Relaxed structures: Sr2TiNbO6

In Sr2TiNbO6, one Ti atom in 4 was replaced by Co or Sn. All runs used one cell of 40 atoms, in which the atoms and the lattice relaxed.

Sr2TiNbO6 (P4/mmm), relaxed in LDA:
{"group": "P4/mmm", "cell": {"a": 5.542, "c": 3.93}, "sites": [["Nb", "1b", 0, 0, 0.5], ["O", "1a", 0, 0, 0], ["O", "1c", 0.5, 0.5, 0], ["O", "4k", 0.2517, 0.2517, 0.5], ["Sr", "2f", 0, 0.5, 0], ["Ti", "1d", 0.5, 0.5, 0.5]]}

Co substituting for Ti in Sr2TiNbO6 (P4/mmm), 1 in 4, spin-polarized, relaxed in LDA:
{"group": "I4/mmm", "cell": {"a": 11.06, "c": 7.882}, "sites": [["Co", "2b", 0, 0, 0.5], ["Nb", "8h", 0.2476, 0.2476, 0.5], ["O", "4d", 0, 0.5, 0.25], ["O", "4e", 0, 0, 0.24], ["O", "8f", 0.25, 0.25, 0.25], ["O", "8h", 0.1254, 0.1254, 0], ["O", "8h", 0.1263, 0.1263, 0.5], ["O", "16l", 0.1237, 0.3756, 0], ["Sr", "16n", 0, 0.244, 0.2513], ["Ti", "2a", 0, 0, 0], ["Ti", "4c", 0, 0.5, 0]]}

Sn substituting for Ti in Sr2TiNbO6 (P4/mmm), 1 in 4, relaxed in LDA:
{"group": "I4/mmm", "cell": {"a": 11.158, "c": 7.887}, "sites": [["Nb", "8h", 0.2469, 0.2469, 0], ["O", "4d", 0, 0.5, 0.25], ["O", "4e", 0, 0, 0.2447], ["O", "8f", 0.25, 0.25, 0.25], ["O", "8h", 0.1239, 0.1239, 0], ["O", "8h", 0.1272, 0.1272, 0.5], ["O", "16l", 0.1232, 0.3753, 0], ["Sn", "2b", 0, 0, 0.5], ["Sr", "16n", 0, 0.2559, 0.2493], ["Ti", "2a", 0, 0, 0], ["Ti", "4c", 0, 0.5, 0]]}
